Relaxed structures: Nb5B2P

In Nb5B2P, one P atom in 4 was replaced by C, As or Bi. All runs used one cell of 32 atoms, in which the atoms and the lattice relaxed.

Nb5B2P (Fmmm), relaxed in r2SCAN:
{"group": "Fmmm", "cell": {"a": 8.774, "b": 8.775, "c": 11.529}, "sites": [["B", "8g", 0.1133, 0, 0.5], ["B", "8h", 0, 0.1131, 0], ["Nb", "8e", 0.25, 0.25, 0], ["Nb", "16m", 0, 0.1685, 0.36], ["Nb", "16n", 0.1686, 0, 0.14], ["P", "8f", 0.25, 0.25, 0.25]]}

Nb5B2P (Fmmm), relaxed in PBEsol:
{"group": "Fmmm", "cell": {"a": 8.713, "b": 8.714, "c": 11.459}, "sites": [["B", "8g", 0.1135, 0, 0.5], ["B", "8h", 0, 0.1134, 0], ["Nb", "8e", 0.25, 0.25, 0], ["Nb", "16m", 0, 0.1686, 0.3599], ["Nb", "16n", 0.1687, 0, 0.1401], ["P", "8f", 0.25, 0.25, 0.25]]}

Nb5B2P (Fmmm), relaxed in HSE06:
{"group": "Fmmm", "cell": {"a": 8.733, "b": 8.734, "c": 11.466}, "sites": [["B", "8g", 0.1134, 0, 0.5], ["B", "8h", 0, 0.1133, 0], ["Nb", "8e", 0.25, 0.25, 0], ["Nb", "16m", 0, 0.1685, 0.3598], ["Nb", "16n", 0.1686, 0, 0.1402], ["P", "8f", 0.25, 0.25, 0.25]]}

Nb5B2P (Fmmm), relaxed in HSE12:
{"group": "Fmmm", "cell": {"a": 8.725, "b": 8.726, "c": 11.45}, "sites": [["B", "8g", 0.1134, 0, 0.5], ["B", "8h", 0, 0.1134, 0], ["Nb", "8e", 0.25, 0.25, 0], ["Nb", "16m", 0, 0.1684, 0.3597], ["Nb", "16n", 0.1686, 0, 0.1404], ["P", "8f", 0.25, 0.25, 0.25]]}

C substituting for P in Nb5B2P (Fmmm), 1 in 4, relaxed in r2SCAN:
{"group": "C222", "cell": {"a": 8.726, "b": 11.478, "c": 8.724}, "sites": [["B", "4k", 0.25, 0.25, 0.1358], ["B", "4k", 0.25, 0.25, 0.3613], ["B", "8l", 0.1373, 0.2504, 0.7514], ["C", "2a", 0, 0, 0], ["Nb", "4g", 0, 0.2511, 0], ["Nb", "4h", 0, 0.2492, 0.5], ["Nb", "8l", 0.08, 0.1081, 0.2439], ["Nb", "8l", 0.0816, 0.3899, 0.2493], ["Nb", "8l", 0.2443, 0.108, 0.92], ["Nb", "8l", 0.2497, 0.1103, 0.5816], ["P", "2b", 0, 0.5, 0], ["P", "2c", 0, 0.5, 0.5], ["P", "2d", 0, 0, 0.5]]}

C substituting for P in Nb5B2P (Fmmm), 1 in 4, relaxed in PBEsol:
{"group": "C222", "cell": {"a": 8.662, "b": 11.412, "c": 8.66}, "sites": [["B", "4k", 0.25, 0.25, 0.1357], ["B", "4k", 0.25, 0.25, 0.3615], ["B", "8l", 0.1372, 0.2505, 0.7514], ["C", "2a", 0, 0, 0], ["Nb", "4g", 0, 0.2513, 0], ["Nb", "4h", 0, 0.2492, 0.5], ["Nb", "8l", 0.0797, 0.108, 0.2435], ["Nb", "8l", 0.0814, 0.39, 0.2493], ["Nb", "8l", 0.244, 0.1079, 0.9204], ["Nb", "8l", 0.2497, 0.1102, 0.5813], ["P", "2b", 0, 0.5, 0], ["P", "2c", 0, 0.5, 0.5], ["P", "2d", 0, 0, 0.5]]}

C substituting for P in Nb5B2P (Fmmm), 1 in 4, relaxed in HSE06:
{"group": "C222", "cell": {"a": 8.685, "b": 11.419, "c": 8.682}, "sites": [["B", "4k", 0.25, 0.25, 0.1356], ["B", "4k", 0.25, 0.25, 0.3616], ["B", "8l", 0.1369, 0.2503, 0.7514], ["C", "2a", 0, 0, 0], ["Nb", "4g", 0, 0.2511, 0], ["Nb", "4h", 0, 0.2492, 0.5], ["Nb", "8l", 0.0802, 0.1079, 0.244], ["Nb", "8l", 0.0817, 0.3901, 0.2494], ["Nb", "8l", 0.2444, 0.1079, 0.9198], ["Nb", "8l", 0.2497, 0.1102, 0.5817], ["P", "2b", 0, 0.5, 0], ["P", "2c", 0, 0.5, 0.5], ["P", "2d", 0, 0, 0.5]]}

C substituting for P in Nb5B2P (Fmmm), 1 in 4, relaxed in HSE12:
{"group": "C222", "cell": {"a": 8.676, "b": 11.404, "c": 8.674}, "sites": [["B", "4k", 0.25, 0.25, 0.1355], ["B", "4k", 0.25, 0.25, 0.3616], ["B", "8l", 0.1368, 0.2503, 0.7514], ["C", "2a", 0, 0, 0], ["Nb", "4g", 0, 0.2511, 0], ["Nb", "4h", 0, 0.2492, 0.5], ["Nb", "8l", 0.0802, 0.1079, 0.2441], ["Nb", "8l", 0.0818, 0.3902, 0.2494], ["Nb", "8l", 0.2445, 0.1078, 0.9197], ["Nb", "8l", 0.2497, 0.1101, 0.5817], ["P", "2b", 0, 0.5, 0], ["P", "2c", 0, 0.5, 0.5], ["P", "2d", 0, 0, 0.5]]}

As substituting for P in Nb5B2P (Fmmm), 1 in 4, relaxed in r2SCAN:
{"group": "C222", "cell": {"a": 8.798, "b": 11.558, "c": 8.797}, "sites": [["As", "2a", 0, 0, 0], ["B", "4k", 0.25, 0.25, 0.1369], ["B", "4k", 0.25, 0.25, 0.3642], ["B", "8l", 0.1365, 0.2497, 0.7495], ["Nb", "4g", 0, 0.2499, 0], ["Nb", "4h", 0, 0.2506, 0.5], ["Nb", "8l", 0.0815, 0.39, 0.2502], ["Nb", "8l", 0.0822, 0.1112, 0.2535], ["Nb", "8l", 0.2466, 0.3888, 0.918], ["Nb", "8l", 0.25, 0.39, 0.5815], ["P", "2b", 0, 0.5, 0], ["P", "2c", 0, 0.5, 0.5], ["P", "2d", 0, 0, 0.5]]}

As substituting for P in Nb5B2P (Fmmm), 1 in 4, relaxed in PBEsol:
{"group": "C222", "cell": {"a": 8.736, "b": 11.488, "c": 8.734}, "sites": [["As", "2a", 0, 0, 0], ["B", "4k", 0.25, 0.25, 0.1367], ["B", "4k", 0.25, 0.25, 0.3645], ["B", "8l", 0.1363, 0.2497, 0.7495], ["Nb", "4g", 0, 0.2498, 0], ["Nb", "4h", 0, 0.2506, 0.5], ["Nb", "8l", 0.0813, 0.39, 0.2502], ["Nb", "8l", 0.082, 0.1111, 0.2535], ["Nb", "8l", 0.2466, 0.3889, 0.9181], ["Nb", "8l", 0.25, 0.3901, 0.5813], ["P", "2b", 0, 0.5, 0], ["P", "2c", 0, 0.5, 0.5], ["P", "2d", 0, 0, 0.5]]}

As substituting for P in Nb5B2P (Fmmm), 1 in 4, relaxed in HSE06:
{"group": "C222", "cell": {"a": 8.756, "b": 11.496, "c": 8.754}, "sites": [["As", "2a", 0, 0, 0], ["B", "4k", 0.25, 0.25, 0.1368], ["B", "4k", 0.25, 0.25, 0.3643], ["B", "8l", 0.1364, 0.2498, 0.7495], ["Nb", "4g", 0, 0.2499, 0], ["Nb", "4h", 0, 0.2506, 0.5], ["Nb", "8l", 0.0816, 0.3902, 0.2501], ["Nb", "8l", 0.0822, 0.111, 0.2534], ["Nb", "8l", 0.2466, 0.3891, 0.918], ["Nb", "8l", 0.25, 0.3902, 0.5815], ["P", "2b", 0, 0.5, 0], ["P", "2c", 0, 0.5, 0.5], ["P", "2d", 0, 0, 0.5]]}

As substituting for P in Nb5B2P (Fmmm), 1 in 4, relaxed in HSE12:
{"group": "C222", "cell": {"a": 8.748, "b": 11.48, "c": 8.746}, "sites": [["As", "2a", 0, 0, 0], ["B", "4k", 0.25, 0.25, 0.1368], ["B", "4k", 0.25, 0.25, 0.3642], ["B", "8l", 0.1364, 0.2498, 0.7495], ["Nb", "4g", 0, 0.2499, 0], ["Nb", "4h", 0, 0.2505, 0.5], ["Nb", "8l", 0.0816, 0.3903, 0.2501], ["Nb", "8l", 0.0822, 0.1108, 0.2534], ["Nb", "8l", 0.2467, 0.3892, 0.918], ["Nb", "8l", 0.25, 0.3903, 0.5815], ["P", "2b", 0, 0.5, 0], ["P", "2c", 0, 0.5, 0.5], ["P", "2d", 0, 0, 0.5]]}

Bi substituting for P in Nb5B2P (Fmmm), 1 in 4, relaxed in r2SCAN:
{"group": "C222", "cell": {"a": 8.866, "b": 11.657, "c": 8.861}, "sites": [["B", "4k", 0.25, 0.25, 0.1381], ["B", "4k", 0.25, 0.25, 0.367], ["B", "8l", 0.1357, 0.2491, 0.7477], ["Bi", "2a", 0, 0, 0], ["Nb", "4g", 0, 0.2504, 0], ["Nb", "4h", 0, 0.2524, 0.5], ["Nb", "8l", 0.082, 0.3901, 0.251], ["Nb", "8l", 0.0837, 0.1145, 0.2622], ["Nb", "8l", 0.2383, 0.3857, 0.9163], ["Nb", "8l", 0.2498, 0.39, 0.5818], ["P", "2b", 0, 0.5, 0], ["P", "2c", 0, 0.5, 0.5], ["P", "2d", 0, 0, 0.5]]}

Bi substituting for P in Nb5B2P (Fmmm), 1 in 4, relaxed in PBEsol:
{"group": "C222", "cell": {"a": 8.804, "b": 11.583, "c": 8.799}, "sites": [["B", "4k", 0.25, 0.25, 0.1378], ["B", "4k", 0.25, 0.25, 0.3675], ["B", "8l", 0.1354, 0.2491, 0.7477], ["Bi", "2a", 0, 0, 0], ["Nb", "4g", 0, 0.2502, 0], ["Nb", "4h", 0, 0.2524, 0.5], ["Nb", "8l", 0.0818, 0.3901, 0.251], ["Nb", "8l", 0.0837, 0.1144, 0.2624], ["Nb", "8l", 0.2382, 0.3857, 0.9165], ["Nb", "8l", 0.2499, 0.3901, 0.5817], ["P", "2b", 0, 0.5, 0], ["P", "2c", 0, 0.5, 0.5], ["P", "2d", 0, 0, 0.5]]}

Bi substituting for P in Nb5B2P (Fmmm), 1 in 4, relaxed in HSE06:
{"group": "C222", "cell": {"a": 8.823, "b": 11.592, "c": 8.818}, "sites": [["B", "4k", 0.25, 0.25, 0.1379], ["B", "4k", 0.25, 0.25, 0.3669], ["B", "8l", 0.1356, 0.2492, 0.7478], ["Bi", "2a", 0, 0, 0], ["Nb", "4g", 0, 0.2505, 0], ["Nb", "4h", 0, 0.2524, 0.5], ["Nb", "8l", 0.082, 0.3904, 0.2508], ["Nb", "8l", 0.0837, 0.1142, 0.262], ["Nb", "8l", 0.2384, 0.3861, 0.9164], ["Nb", "8l", 0.2499, 0.3903, 0.5818], ["P", "2b", 0, 0.5, 0], ["P", "2c", 0, 0.5, 0.5], ["P", "2d", 0, 0, 0.5]]}

Bi substituting for P in Nb5B2P (Fmmm), 1 in 4, relaxed in HSE12:
{"group": "C222", "cell": {"a": 8.814, "b": 11.575, "c": 8.809}, "sites": [["B", "4k", 0.25, 0.25, 0.1379], ["B", "4k", 0.25, 0.25, 0.3668], ["B", "8l", 0.1357, 0.2492, 0.7479], ["Bi", "2a", 0, 0, 0], ["Nb", "4g", 0, 0.2505, 0], ["Nb", "4h", 0, 0.2523, 0.5], ["Nb", "8l", 0.082, 0.3905, 0.2507], ["Nb", "8l", 0.0837, 0.1141, 0.2619], ["Nb", "8l", 0.2385, 0.3863, 0.9164], ["Nb", "8l", 0.2499, 0.3904, 0.5818], ["P", "2b", 0, 0.5, 0], ["P", "2c", 0, 0.5, 0.5], ["P", "2d", 0, 0, 0.5]]}
